Relaxed structures: MgAg2TiS4

In MgAg2TiS4, a fraction x of the Ag atoms was replaced by Cu. Every composition used one cell of 8 atoms with 2 of these sites, and the atoms and the lattice relaxed.

MgAg2TiS4 (I-4), relaxed in PBEsol (GPAW):
{"group": "I-4", "cell": {"a": 5.646, "c": 11.022}, "sites": [["Ag", "2a", 0, 0, 0], ["Ag", "2d", 0, 0.5, 0.75], ["Mg", "2b", 0, 0, 0.5], ["S", "8g", 0.2281, 0.2634, 0.3691], ["Ti", "2c", 0, 0.5, 0.25]]}

MgAg2TiS4 (I-4), relaxed in AM05 (VASP):
{"group": "I-4", "cell": {"a": 5.661, "c": 11.054}, "sites": [["Ag", "2a", 0, 0, 0], ["Ag", "2d", 0, 0.5, 0.75], ["Mg", "2b", 0, 0, 0.5], ["S", "8g", 0.2273, 0.2641, 0.3689], ["Ti", "2c", 0, 0.5, 0.25]]}

MgCuAgTiS4 (I-4), relaxed in PBEsol (GPAW):
{"group": "I-4", "cell": {"a": 5.513, "c": 10.809}, "sites": [["Ag", "2d", 0, 0.5, 0.75], ["Cu", "2a", 0, 0, 0], ["Mg", "2b", 0, 0, 0.5], ["S", "8g", 0.2197, 0.7459, 0.123], ["Ti", "2c", 0, 0.5, 0.25]]}

MgCuAgTiS4 (I-4), relaxed in AM05 (VASP):
{"group": "I-4", "cell": {"a": 5.523, "c": 10.821}, "sites": [["Ag", "2d", 0, 0.5, 0.75], ["Cu", "2a", 0, 0, 0], ["Mg", "2b", 0, 0, 0.5], ["S", "8g", 0.2188, 0.7457, 0.1231], ["Ti", "2c", 0, 0.5, 0.25]]}

MgCuAgTiS4 (I-4), relaxed in HSE06 (VASP):
{"group": "I-4", "cell": {"a": 5.61, "c": 10.781}, "sites": [["Ag", "2d", 0, 0.5, 0.75], ["Cu", "2a", 0, 0, 0], ["Mg", "2b", 0, 0, 0.5], ["S", "8g", 0.2195, 0.7365, 0.1232], ["Ti", "2c", 0, 0.5, 0.25]]}

MgCu2TiS4 (I-4), relaxed in PBEsol (GPAW):
{"group": "I-4", "cell": {"a": 5.343, "c": 10.776}, "sites": [["Cu", "2a", 0, 0, 0], ["Cu", "2d", 0, 0.5, 0.75], ["Mg", "2b", 0, 0, 0.5], ["S", "8g", 0.2364, 0.7624, 0.1305], ["Ti", "2c", 0, 0.5, 0.25]]}

MgCu2TiS4 (I-4), relaxed in AM05 (VASP):
{"group": "I-4", "cell": {"a": 5.347, "c": 10.778}, "sites": [["Cu", "2a", 0, 0, 0], ["Cu", "2d", 0, 0.5, 0.75], ["Mg", "2b", 0, 0, 0.5], ["S", "8g", 0.236, 0.7627, 0.1307], ["Ti", "2c", 0, 0.5, 0.25]]}
